Relaxed structures: MnPtCo3Ni3

Biaxial strain was applied to MnPtCo3Ni3 in the (010) plane. Positive strain is tensile. Indices refer to the conventional cell of the ordered crystal (Amm2). On the tetragonal axes of the simpler crystal in which Co and Ni aren't told apart, (010) is of the type {110}. The atoms and the rest of the lattice relaxed, so that the only stress is the imposed one.

MnPtCo3Ni3 (Amm2), spin-polarized, relaxed in PBEsol (GPAW):
{"group": "Amm2", "cell": {"a": 3.587, "b": 7.02, "c": 7.204}, "sites": [["Co", "2b", 0.5, 0, 0.2471], ["Co", "4d", 0, 0.2439, 0.2532], ["Mn", "2a", 0, 0, 0.5045], ["Ni", "2b", 0.5, 0, 0.746], ["Ni", "4e", 0.5, 0.2445, 0.4989], ["Pt", "2a", 0, 0, 0.9983]]}

MnPtCo3Ni3 (Amm2), +0.5% biaxial strain in the (010) plane, spin-polarized, relaxed in PBEsol (GPAW):
{"group": "Amm2", "cell": {"a": 3.605, "b": 6.975, "c": 7.239}, "sites": [["Co", "2b", 0.5, 0, 0.2462], ["Co", "4d", 0, 0.2435, 0.2533], ["Mn", "2a", 0, 0, 0.5051], ["Ni", "2b", 0.5, 0, 0.7466], ["Ni", "4e", 0.5, 0.2441, 0.4987], ["Pt", "2a", 0, 0, 0.9982]]}

MnPtCo3Ni3 (Amm2), +1% biaxial strain in the (010) plane, spin-polarized, relaxed in PBEsol (GPAW):
{"group": "Amm2", "cell": {"a": 3.623, "b": 6.931, "c": 7.275}, "sites": [["Co", "2b", 0.5, 0, 0.2453], ["Co", "4d", 0, 0.2431, 0.2535], ["Mn", "2a", 0, 0, 0.5056], ["Ni", "2b", 0.5, 0, 0.7471], ["Ni", "4e", 0.5, 0.2436, 0.4985], ["Pt", "2a", 0, 0, 0.998]]}

MnPtCo3Ni3 (Amm2), +1.5% biaxial strain in the (010) plane, spin-polarized, relaxed in PBEsol (GPAW):
{"group": "Amm2", "cell": {"a": 3.641, "b": 6.885, "c": 7.311}, "sites": [["Co", "2b", 0.5, 0, 0.2444], ["Co", "4d", 0, 0.2426, 0.2537], ["Mn", "2a", 0, 0, 0.5062], ["Ni", "2b", 0.5, 0, 0.7477], ["Ni", "4e", 0.5, 0.2431, 0.4983], ["Pt", "2a", 0, 0, 0.9977]]}

MnPtCo3Ni3 (Amm2), +1.5% biaxial strain in the (010) plane, other dimensions held, spin-polarized, relaxed in PBEsol (GPAW):
{"group": "Amm2", "cell": {"a": 3.641, "b": 7.02, "c": 7.311}, "sites": [["Co", "2b", 0.5, 0, 0.2451], ["Co", "4d", 0, 0.2425, 0.2537], ["Mn", "2a", 0, 0, 0.506], ["Ni", "2b", 0.5, 0, 0.747], ["Ni", "4e", 0.5, 0.2444, 0.4984], ["Pt", "2a", 0, 0, 0.9978]]}
